Computed properties of K4STe (R-3m)

K4STe was built from Rb4STe (R-3m) by replacing Rb by K.

The geometry is from r2SCAN (VASP, 450 eV cutoff) under symmetry constraints. Values from the hybrid HSE06 (VASP) and PBEsol (VASP) follow a separate relaxation.

Computing times, on virtual CPUs of a shared Intel Xeon server
Method | k-points | One run
r2SCAN (VASP) | 5×5×5 | not given
PBEsol (VASP) | 5×5×5 | not given
r2SCAN+D3(BJ) (GPAW) | 5×5×5 | 6.4 min on 2 CPUs
PBEsol0 (VASP) | 3×3×3 | not given
HSE06 (VASP) | 3×3×3 | not given
One run is the wall time to compute the 6-atom cell from scratch, at fixed geometry with those k-points, plus any analysis of its bands, orbitals and charges, which differs between methods. Semilocal runs correct the energies, forces and stresses of PBEsol0 (VASP) and HSE06 (VASP) for a coarse k-mesh, and a single run's time leaves them out.

Spin-orbit coupling is left out of the properties listed below, though the crystal holds Te. The formation energy's elemental references include the S8 molecule. For the thermal conductivity, force constants were fitted to randomly displaced supercells, with k-meshes of their own, for the phonons' Boltzmann equation with three-phonon, four-phonon and isotope scattering. The crystal is perfect, ordered and at its 0 K volume, and conduction and scattering by electrons are left out. With r2SCAN or PBEsol, half of about 90 measured crystals came within a fifth and nine in ten within a factor of 2, not counting the softest and most anharmonic, for which no value is given. Heat that tunnels between modes is added, by Wigner's formula. Where no program gave Born charges under r2SCAN, PBEsol's were used, which in eleven tests changed a value by up to 4%. A random alloy can conduct several times less than an ordered one, and tens of times less if its masses differ widely. A learned potential lacks long-range dipole forces, and is typically 10 to 25% from DFT. The HSE06 k-mesh is coarse, which can put its gap about 0.05 eV off.

Method | Band gap (eV) | Formation energy (eV/atom) | Volume per atom (Å³) | Mean lattice thermal conductivity at 300 K (W/(m K))
r2SCAN | 2.40 | −1.224 | 39.57 | 1.38
HSE06 | 2.78 | −1.116 | 39.80 | n/a
PBEsol | 2.00 | −1.017 | 38.43 | 1.18

In r2SCAN the valence edge is mainly Te p.

At 0 K, r2SCAN finds no imaginary vibration at the zone centre.

Trigonal, R-3m (No. 166, hexagonal axes), with a = 5.521 Å, c = 26.982 Å
S 3b (0, 0, 1/2)
K 6c (0, 0, 0.1316), 6c (0, 0, 0.3820)
Te 3a (0, 0, 0)